Relaxed structures: InTe

In a sheet of InTe, a fraction x of the In atoms was replaced by Ga. Every composition used one cell of 8 atoms with 4 of these sites, and the atoms and the in-plane lattice relaxed.

A sheet of InGa3Te4, relaxed in r2SCAN:
8
Lattice="-6.2286 3.5961 0 -2.0744 -3.593 0 0 0 18.1666" pbc="T T F"
Te -4.182 2.415 6.503
Te -2.042 -1.216 6.624
Ga -4.17 0.012 7.707
Ga -6.202 3.581 7.88
In -4.189 0.023 10.297
Ga -6.192 3.575 10.34
Te -2.003 -1.239 11.578
Te -4.234 2.445 11.738
